MgZn2HgTe4 (I-42m)

MgZn2HgTe4 was modelled from MgZn3Te4 (I-42m; itself made from ZnTe by substitution) by replacing 33.3% of the Zn by Hg in an ordered pattern.

Structure relaxed by PBEsol in the program GPAW. Also run on that structure: the hybrid PBE0@PBE (GPAW) and r2SCAN (VASP). Relaxed separately: the machine-learned potential SevenNet-l3i5.

Computing times, on virtual CPUs of a shared server
Method | k-points | One run
PBEsol (GPAW) | 6×6×6 | 2.2 min on 6 CPUs
r2SCAN (VASP) | 6×6×6 | not given
PBE0@PBE (GPAW) | 3×3×3 | 5.1 min on 2 CPUs
SevenNet-l3i5 | n/a | under 1 s on 1 CPU
One run is the wall time to compute the 8-atom cell from scratch, at fixed geometry with those k-points, plus any analysis of its bands, orbitals and charges, which differs between methods.

Spin-orbit coupling is left out of the properties listed below, though the crystal holds Hg and Te.

data_MgZn2HgTe4
_symmetry_space_group_name_H-M 'I-42m'
_symmetry_Int_Tables_number 121
_cell_length_a 6.221
_cell_length_b 6.221
_cell_length_c 12.695
_cell_angle_alpha 90
_cell_angle_beta 90
_cell_angle_gamma 90
loop_
_atom_site_label
_atom_site_fract_x
_atom_site_fract_y
_atom_site_fract_z
Mg1 0 0 0.5
Hg1 0 0 0
Zn1 0 0.5 0.25
Te1 0.2472 0.2472 0.3651

Mg has 4 Te at 2.77 Å; Zn has 4 Te at 2.64 Å; Hg has 4 Te at 2.81 Å.

Property | Method and value
Band gap (eV) | PBEsol gives 0.96, PBE0@PBE gives 2.46, r2SCAN gives 1.51
Formation energy (eV/atom) | PBEsol gives −0.433, SevenNet-l3i5 gives −0.494
Volume per atom (Å³) | PBEsol gives 30.70, SevenNet-l3i5 gives 32.53
Bulk modulus (GPa) | SevenNet-l3i5 gives 39

In PBEsol the gap is direct; the valence edge is mainly Te p; the conduction edge is mainly Te s and Zn s.

At 0 K, SevenNet-l3i5 finds no imaginary vibration in a supercell of 64 atoms. Its PBEsol energy of mixing from MgZn3Te4 and MgHg3Te4 in the I-42m structure is +5 meV/atom.